Relaxed structures: Ag2PbGeTe4

Biaxial strain was applied to Ag2PbGeTe4 in the (001) plane. Positive strain is tensile. Indices refer to the conventional cell of the ordered crystal (Ama2). The atoms and the rest of the lattice relaxed, so that the only stress is the imposed one.

Ag2PbGeTe4 (Ama2), relaxed in TPSS (VASP):
{"group": "Ama2", "cell": {"a": 11.11, "b": 11.386, "c": 7.904}, "sites": [["Ag", "8c", 0.0694, 0.3881, 0.9167], ["Ge", "4b", 0.25, 0.1962, 0.5583], ["Pb", "4a", 0, 0, 0.0206], ["Te", "4b", 0.25, 0.0367, 0.3144], ["Te", "4b", 0.25, 0.3908, 0.3812], ["Te", "8c", 0.0414, 0.1836, 0.7186]]}

Ag2PbGeTe4 (Ama2), relaxed in AM05 (SIESTA):
{"group": "Ama2", "cell": {"a": 11.074, "b": 11.357, "c": 7.827}, "sites": [["Ag", "8c", 0.0704, 0.3896, 0.9171], ["Ge", "4b", 0.25, 0.195, 0.5606], ["Pb", "4a", 0, 0, 0.02], ["Te", "4b", 0.25, 0.0384, 0.3097], ["Te", "4b", 0.25, 0.3903, 0.3802], ["Te", "8c", 0.0393, 0.1841, 0.7203]]}

Ag2PbGeTe4 (Ama2), -0.8% biaxial strain in the (001) plane, relaxed in r2SCAN (VASP):
{"group": "Ama2", "cell": {"a": 11.1, "b": 11.355, "c": 7.995}, "sites": [["Ag", "8c", 0.0729, 0.3863, 0.9273], ["Ge", "4b", 0.25, 0.1952, 0.5555], ["Pb", "4a", 0, 0, 0], ["Te", "4b", 0.25, 0.0342, 0.3217], ["Te", "4b", 0.25, 0.3868, 0.3788], ["Te", "8c", 0.0453, 0.1872, 0.7172]]}

Ag2PbGeTe4 (Ama2), -0.8% biaxial strain in the (001) plane, relaxed in PBEsol (GPAW):
{"group": "Ama2", "cell": {"a": 10.833, "b": 11.118, "c": 7.848}, "sites": [["Ag", "8c", 0.0666, 0.3862, 0.9133], ["Ge", "4b", 0.25, 0.1956, 0.5618], ["Pb", "4a", 0, 0, 0.0225], ["Te", "4b", 0.25, 0.0354, 0.3163], ["Te", "4b", 0.25, 0.3913, 0.3799], ["Te", "8c", 0.0367, 0.1822, 0.719]]}

Ag2PbGeTe4 (Ama2), -0.8% biaxial strain in the (001) plane, relaxed in TPSS (VASP):
{"group": "Ama2", "cell": {"a": 11.021, "b": 11.294, "c": 7.969}, "sites": [["Ag", "8c", 0.0694, 0.3874, 0.9167], ["Ge", "4b", 0.25, 0.1979, 0.5583], ["Pb", "4a", 0, 0, 0.0229], ["Te", "4b", 0.25, 0.0383, 0.3149], ["Te", "4b", 0.25, 0.3929, 0.3801], ["Te", "8c", 0.0401, 0.1835, 0.7177]]}

Ag2PbGeTe4 (Ama2), -0.8% biaxial strain in the (001) plane, relaxed in AM05 (SIESTA):
{"group": "Ama2", "cell": {"a": 10.986, "b": 11.264, "c": 7.891}, "sites": [["Ag", "8c", 0.0705, 0.3888, 0.917], ["Ge", "4b", 0.25, 0.1966, 0.5603], ["Pb", "4a", 0, 0, 0.0227], ["Te", "4b", 0.25, 0.0399, 0.31], ["Te", "4b", 0.25, 0.3924, 0.3791], ["Te", "8c", 0.0382, 0.1837, 0.7195]]}

Ag2PbGeTe4 (Ama2), -1.6% biaxial strain in the (001) plane, relaxed in r2SCAN (VASP):
{"group": "Ama2", "cell": {"a": 11.01, "b": 11.263, "c": 8.056}, "sites": [["Ag", "8c", 0.0729, 0.3857, 0.9272], ["Ge", "4b", 0.25, 0.1963, 0.5556], ["Pb", "4a", 0, 0, 0.0021], ["Te", "4b", 0.25, 0.0354, 0.3218], ["Te", "4b", 0.25, 0.3884, 0.3781], ["Te", "8c", 0.0441, 0.1872, 0.7166]]}

Ag2PbGeTe4 (Ama2), -1.6% biaxial strain in the (001) plane, relaxed in PBEsol (GPAW):
{"group": "Ama2", "cell": {"a": 10.745, "b": 11.028, "c": 7.914}, "sites": [["Ag", "8c", 0.0668, 0.3854, 0.9136], ["Ge", "4b", 0.25, 0.1974, 0.5614], ["Pb", "4a", 0, 0, 0.0252], ["Te", "4b", 0.25, 0.037, 0.3165], ["Te", "4b", 0.25, 0.3936, 0.3787], ["Te", "8c", 0.0355, 0.182, 0.7181]]}

Ag2PbGeTe4 (Ama2), -1.6% biaxial strain in the (001) plane, relaxed in TPSS (VASP):
{"group": "Ama2", "cell": {"a": 10.932, "b": 11.203, "c": 8.032}, "sites": [["Ag", "8c", 0.0696, 0.3867, 0.9167], ["Ge", "4b", 0.25, 0.1998, 0.5579], ["Pb", "4a", 0, 0, 0.0264], ["Te", "4b", 0.25, 0.0399, 0.3149], ["Te", "4b", 0.25, 0.3954, 0.3791], ["Te", "8c", 0.0389, 0.1833, 0.7167]]}

Ag2PbGeTe4 (Ama2), -1.6% biaxial strain in the (001) plane, relaxed in AM05 (SIESTA):
{"group": "Ama2", "cell": {"a": 10.897, "b": 11.174, "c": 7.954}, "sites": [["Ag", "8c", 0.0709, 0.3881, 0.9173], ["Ge", "4b", 0.25, 0.1985, 0.5599], ["Pb", "4a", 0, 0, 0.0258], ["Te", "4b", 0.25, 0.0416, 0.3101], ["Te", "4b", 0.25, 0.3948, 0.3776], ["Te", "8c", 0.0371, 0.1835, 0.7185]]}

Ag2PbGeTe4 (Ama2), -2.4% biaxial strain in the (001) plane, relaxed in r2SCAN (VASP):
{"group": "Ama2", "cell": {"a": 10.921, "b": 11.172, "c": 8.121}, "sites": [["Ag", "8c", 0.073, 0.3852, 0.9279], ["Ge", "4b", 0.25, 0.1981, 0.555], ["Pb", "4a", 0, 0, 0.004], ["Te", "4b", 0.25, 0.0367, 0.322], ["Te", "4b", 0.25, 0.3905, 0.3766], ["Te", "8c", 0.0431, 0.1876, 0.7158]]}

Ag2PbGeTe4 (Ama2), -2.4% biaxial strain in the (001) plane, relaxed in PBEsol (GPAW):
{"group": "Ama2", "cell": {"a": 10.658, "b": 10.939, "c": 7.985}, "sites": [["Ag", "8c", 0.0668, 0.3847, 0.9136], ["Ge", "4b", 0.25, 0.1997, 0.5609], ["Pb", "4a", 0, 0, 0.0288], ["Te", "4b", 0.25, 0.0388, 0.3171], ["Te", "4b", 0.25, 0.3965, 0.3775], ["Te", "8c", 0.0343, 0.1819, 0.7168]]}

Ag2PbGeTe4 (Ama2), -2.4% biaxial strain in the (001) plane, relaxed in TPSS (VASP):
{"group": "Ama2", "cell": {"a": 10.843, "b": 11.112, "c": 8.103}, "sites": [["Ag", "8c", 0.0701, 0.3858, 0.9169], ["Ge", "4b", 0.25, 0.2023, 0.557], ["Pb", "4a", 0, 0, 0.0307], ["Te", "4b", 0.25, 0.0417, 0.3152], ["Te", "4b", 0.25, 0.3987, 0.3778], ["Te", "8c", 0.0379, 0.1833, 0.7153]]}

Ag2PbGeTe4 (Ama2), -2.4% biaxial strain in the (001) plane, relaxed in AM05 (SIESTA):
{"group": "Ama2", "cell": {"a": 10.809, "b": 11.083, "c": 8.022}, "sites": [["Ag", "8c", 0.0716, 0.3872, 0.9174], ["Ge", "4b", 0.25, 0.201, 0.5591], ["Pb", "4a", 0, 0, 0.0301], ["Te", "4b", 0.25, 0.0436, 0.3103], ["Te", "4b", 0.25, 0.3979, 0.3766], ["Te", "8c", 0.0361, 0.1834, 0.7171]]}

Ag2PbGeTe4 (Ama2), -2.4% biaxial strain in the (001) plane, other dimensions held, relaxed in r2SCAN (VASP):
{"group": "Ama2", "cell": {"a": 10.921, "b": 11.172, "c": 7.928}, "sites": [["Ag", "8c", 0.0764, 0.3872, 0.9289], ["Ge", "4b", 0.25, 0.1995, 0.5532], ["Pb", "4a", 0, 0, 0.0113], ["Te", "4b", 0.25, 0.0396, 0.3139], ["Te", "4b", 0.25, 0.3929, 0.3736], ["Te", "8c", 0.044, 0.1876, 0.7177]]}

Ag2PbGeTe4 (Ama2), -2.4% biaxial strain in the (001) plane, other dimensions held, relaxed in PBEsol (GPAW):
{"group": "Ama2", "cell": {"a": 10.658, "b": 10.939, "c": 7.784}, "sites": [["Ag", "8c", 0.0727, 0.3874, 0.918], ["Ge", "4b", 0.25, 0.2027, 0.5588], ["Pb", "4a", 0, 0, 0.0315], ["Te", "4b", 0.25, 0.0429, 0.309], ["Te", "4b", 0.25, 0.3991, 0.3715], ["Te", "8c", 0.0357, 0.1838, 0.7191]]}

Ag2PbGeTe4 (Ama2), -2.4% biaxial strain in the (001) plane, other dimensions held, relaxed in TPSS (VASP):
{"group": "Ama2", "cell": {"a": 10.843, "b": 11.112, "c": 7.906}, "sites": [["Ag", "8c", 0.0768, 0.3891, 0.923], ["Ge", "4b", 0.25, 0.2059, 0.5545], ["Pb", "4a", 0, 0, 0.0326], ["Te", "4b", 0.25, 0.0463, 0.3069], ["Te", "4b", 0.25, 0.4016, 0.3704], ["Te", "8c", 0.0393, 0.186, 0.7173]]}

Ag2PbGeTe4 (Ama2), -2.4% biaxial strain in the (001) plane, other dimensions held, relaxed in AM05 (SIESTA):
{"group": "Ama2", "cell": {"a": 10.809, "b": 11.083, "c": 7.828}, "sites": [["Ag", "8c", 0.0775, 0.3905, 0.9238], ["Ge", "4b", 0.25, 0.2041, 0.5558], ["Pb", "4a", 0, 0, 0.0317], ["Te", "4b", 0.25, 0.0477, 0.3018], ["Te", "4b", 0.25, 0.401, 0.3696], ["Te", "8c", 0.038, 0.186, 0.7194]]}
